Computed properties of V2N (I41/amd)

The starting structure is that of Ti2N (I4_1/amd), with Ti replaced by V.

Quantum ESPRESSO relaxed the cell in PBEsol, with GBRV 1.5 ultrasoft PBEsol pseudopotentials, cutoffs of 40 Ry for the orbitals and 320 Ry for the density, and Gaussian smearing of 0.1 eV. A copy was also relaxed with the machine-learned potential PET-MAD-S 1.6.

Computing times, on virtual CPUs of a shared server
Method | k-points | One run
PBEsol (Quantum ESPRESSO) | 13×13×13 | 86 s on 8 CPUs
PET-MAD-S 1.6 | n/a | under 1 s on 1 CPU
One run is the wall time to compute the 6-atom cell from scratch, at fixed geometry with those k-points, plus any analysis of its bands, orbitals and charges, which differs between methods.

The density of states is a broadened average over interpolated bands, and can be 20% or more from the value at the Fermi level itself.

The crystal is tetragonal (I41/amd). Its primitive cell in POSCAR format:
V2N
1.0
-1.9829 1.9829 3.9751
1.9829 -1.9829 3.9751
1.9829 1.9829 -3.9751
N V
2 4
Direct
0.75 0.25 0.5
0 0 0
0.9925 0.4925 0.5
0.2425 0.2425 0
0.5075 0.0075 0.5
0.7575 0.7575 0

Property | Method and value
Formation energy (eV/atom) | PBEsol gives −1.022, PET-MAD-S 1.6 gives −1.039
Volume per atom (Å³) | PBEsol gives 10.42, PET-MAD-S 1.6 gives 10.53
Bulk modulus (GPa) | PET-MAD-S 1.6 gives 241
Density of states at E_F (states/eV per atom) | PBEsol gives 0.88

It has no band gap in PBEsol, and the states at the Fermi level are mainly V d.

At 0 K, PET-MAD-S 1.6 finds no imaginary vibration in a supercell of 48 atoms.